Relaxed structures: YS

In YS, every S atom was replaced by P or Se. Each began in the structure of YS, and the atoms and the lattice relaxed within its symmetry.

YS (Fm-3m), relaxed in AM05 (SIESTA):
{"group": "Fm-3m", "cell": {"a": 5.467}, "sites": [["S", "4a", 0, 0, 0], ["Y", "4b", 0, 0, 0.5]]}

YSe (Fm-3m), relaxed in AM05 (SIESTA):
{"group": "Fm-3m", "cell": {"a": 5.719}, "sites": [["Se", "4a", 0, 0, 0], ["Y", "4b", 0, 0, 0.5]]}

YSe (Fm-3m), held on the lattice of YS, relaxed in AM05 (SIESTA):
{"group": "Fm-3m", "cell": {"a": 5.467}, "sites": [["Se", "4a", 0, 0, 0], ["Y", "4b", 0, 0, 0.5]]}
